Relaxed structures: AgCuSn

Films of AgCuSn with (001) faces were cut to different thicknesses. Each has the bulk's composition, and bare surfaces. The in-plane lattice was held at the bulk's, and all atoms relaxed.

The (001) surface of AgCuSn (I4/mmm), 6.4 Å film, relaxed in PBE (Quantum ESPRESSO):
6
Lattice="4.2159 0 0 0 4.2159 0 0 0 16.6855" pbc="T T F"
Sn 0 0 6.531
Ag 2.108 2.108 6.65
Cu 2.108 0 8.343
Cu 0 2.108 8.343
Ag 2.108 2.108 10.035
Sn 0 0 10.155

The (001) surface of AgCuSn (I4/mmm), 12.8 Å film, relaxed in PBE (Quantum ESPRESSO):
12
Lattice="4.2159 0 0 0 4.2159 0 0 0 23.0767" pbc="T T F"
Sn 0 0 6.437
Ag 2.108 2.108 6.62
Cu 2.108 0 8.316
Cu 0 2.108 8.316
Sn 0 0 10.107
Ag 2.108 2.108 10.077
Ag 0 0 12.999
Sn 2.108 2.108 12.969
Cu 2.108 0 14.76
Cu 0 2.108 14.76
Ag 0 0 16.457
Sn 2.108 2.108 16.64

The (001) surface of AgCuSn (I4/mmm), 19.2 Å film, relaxed in PBE (Quantum ESPRESSO):
18
Lattice="4.2159 0 0 0 4.2159 0 0 0 29.4679" pbc="T T F"
Sn 0 0 6.397
Ag 2.108 2.108 6.578
Cu 2.108 0 8.28
Cu 0 2.108 8.28
Ag 2.108 2.108 10.038
Sn 0 0 10.086
Sn 2.108 2.108 12.898
Ag 0 0 12.989
Cu 2.108 0 14.734
Cu 0 2.108 14.734
Ag 0 0 16.479
Sn 2.108 2.108 16.57
Sn 0 0 19.382
Ag 2.108 2.108 19.43
Cu 2.108 0 21.188
Cu 0 2.108 21.188
Ag 2.108 2.108 22.889
Sn 0 0 23.071
